Relaxed structures: PbTe2

Films of PbTe2 were cut with (001), (010) or (100) faces. Each has the bulk's composition, and bare surfaces. The in-plane lattice was held at the bulk's, and all atoms relaxed.

PbTe2 (Pnnm), relaxed in PBEsol:
{"group": "Pnnm", "cell": {"a": 6.136, "b": 7.837, "c": 4.726}, "sites": [["Pb", "2a", 0, 0, 0], ["Te", "4g", 0.1713, 0.3864, 0]]}

The (001) surface of PbTe2 (Pnnm), 9.5 Å film, relaxed in PBEsol:
12
Lattice="6.1353 0 0 0 7.8371 0 0 0 20.0891" pbc="T T F"
Pb 0 0 6.409
Te 1.007 2.979 6.948
Te 5.129 4.858 6.948
Te 4.131 0.91 8.459
Te 2.005 6.927 8.459
Pb 3.068 3.919 9.03
Pb 0 0 11.059
Te 1.063 3.009 11.63
Te 5.072 4.828 11.63
Te 4.074 0.939 13.142
Te 2.061 6.898 13.142
Pb 3.068 3.919 13.68

The (010) surface of PbTe2 (Pnnm), 11.8 Å film, relaxed in PBEsol:
9
Lattice="4.7265 0 0 0 6.1353 0 0 0 22.6184" pbc="T T F"
Te 2.363 3.829 6.928
Pb 0 5.831 7.481
Te 2.363 1.627 8.544
Te 0 5.046 10.424
Pb 2.363 3.068 11.309
Te 0 1.09 12.194
Te 2.363 4.508 14.075
Pb 0 0.304 15.137
Te 2.363 2.306 15.69

The (010) surface of PbTe2 (Pnnm), 11.8 Å film, relaxed in r2SCAN:
9
Lattice="4.8141 0 0 0 6.2198 0 0 0 22.6184" pbc="T T F"
Te 2.407 3.98 6.773
Pb 0 5.987 7.455
Te 2.407 1.803 8.428
Te 0 5.14 10.424
Pb 2.407 3.11 11.309
Te 0 1.08 12.194
Te 2.407 4.417 14.19
Pb 0 0.232 15.163
Te 2.407 2.239 15.845

The (100) surface of PbTe2 (Pnnm), 9.2 Å film, relaxed in PBEsol:
9
Lattice="7.8371 0 0 0 4.7265 0 0 0 21.2369" pbc="T T F"
Te 0.411 2.363 6.716
Pb 3.333 2.363 7.557
Te 6.595 2.363 8.831
Te 2.835 0 9.422
Pb 0 0 10.618
Te 5.002 0 11.815
Te 1.242 2.363 12.406
Pb 4.504 2.363 13.68
Te 7.426 2.363 14.52
